Relaxed structures: PtPd

In PtPd, every Pt atom was replaced by Cu, Ir or Au. Each began in the structure of PtPd, and the atoms and the lattice relaxed within its symmetry.

PtPd (P-6m2), relaxed in LDA (ABINIT):
{"group": "P-6m2", "cell": {"a": 2.703, "c": 4.579}, "sites": [["Pd", "1a", 0, 0, 0], ["Pt", "1d", "1/3", "2/3", 0.5]]}

PtPd (P-6m2), relaxed in SCAN+rVV10 (VASP):
{"group": "P-6m2", "cell": {"a": 2.7, "c": 4.659}, "sites": [["Pd", "1a", 0, 0, 0], ["Pt", "1d", "1/3", "2/3", 0.5]]}

CuPd (P-6m2), relaxed in r2SCAN (VASP):
{"group": "P-6m2", "cell": {"a": 2.699, "c": 4.261}, "sites": [["Cu", "1d", "1/3", "2/3", 0.5], ["Pd", "1a", 0, 0, 0]]}

CuPd (P-6m2), relaxed in PBEsol (VASP):
{"group": "P-6m2", "cell": {"a": 2.674, "c": 4.248}, "sites": [["Cu", "1d", "1/3", "2/3", 0.5], ["Pd", "1a", 0, 0, 0]]}

CuPd (P-6m2), relaxed in LDA (ABINIT):
{"group": "P-6m2", "cell": {"a": 2.647, "c": 4.195}, "sites": [["Cu", "1d", "1/3", "2/3", 0.5], ["Pd", "1a", 0, 0, 0]]}

CuPd (P-6m2), relaxed in SCAN+rVV10 (VASP):
{"group": "P-6m2", "cell": {"a": 2.679, "c": 4.231}, "sites": [["Cu", "1d", "1/3", "2/3", 0.5], ["Pd", "1a", 0, 0, 0]]}

IrPd (P-6m2), relaxed in r2SCAN (VASP):
{"group": "P-6m2", "cell": {"a": 2.731, "c": 4.519}, "sites": [["Ir", "1d", "1/3", "2/3", 0.5], ["Pd", "1a", 0, 0, 0]]}

IrPd (P-6m2), relaxed in LDA (ABINIT):
{"group": "P-6m2", "cell": {"a": 2.696, "c": 4.447}, "sites": [["Ir", "1d", "1/3", "2/3", 0.5], ["Pd", "1a", 0, 0, 0]]}

IrPd (P-6m2), relaxed in SCAN+rVV10 (VASP):
{"group": "P-6m2", "cell": {"a": 2.691, "c": 4.483}, "sites": [["Ir", "1d", "1/3", "2/3", 0.5], ["Pd", "1a", 0, 0, 0]]}

AuPd (P-6m2), relaxed in r2SCAN (VASP):
{"group": "P-6m2", "cell": {"a": 2.832, "c": 4.692}, "sites": [["Au", "1d", "1/3", "2/3", 0.5], ["Pd", "1a", 0, 0, 0]]}

AuPd (P-6m2), relaxed in SCAN+rVV10 (VASP):
{"group": "P-6m2", "cell": {"a": 2.8, "c": 4.658}, "sites": [["Au", "1d", "1/3", "2/3", 0.5], ["Pd", "1a", 0, 0, 0]]}

AuPd (P-6m2), held on the lattice of PtPd, relaxed in r2SCAN (VASP):
{"group": "P-6m2", "cell": {"a": 2.738, "c": 4.683}, "sites": [["Au", "1d", "1/3", "2/3", 0.5], ["Pd", "1a", 0, 0, 0]]}

AuPd (P-6m2), held on the lattice of PtPd, relaxed in PBEsol (VASP):
{"group": "P-6m2", "cell": {"a": 2.722, "c": 4.618}, "sites": [["Au", "1d", "1/3", "2/3", 0.5], ["Pd", "1a", 0, 0, 0]]}

AuPd (P-6m2), held on the lattice of PtPd, relaxed in LDA (ABINIT):
{"group": "P-6m2", "cell": {"a": 2.703, "c": 4.579}, "sites": [["Au", "1d", "1/3", "2/3", 0.5], ["Pd", "1a", 0, 0, 0]]}

AuPd (P-6m2), held on the lattice of PtPd, relaxed in SCAN+rVV10 (VASP):
{"group": "P-6m2", "cell": {"a": 2.701, "c": 4.658}, "sites": [["Au", "1d", "1/3", "2/3", 0.5], ["Pd", "1a", 0, 0, 0]]}
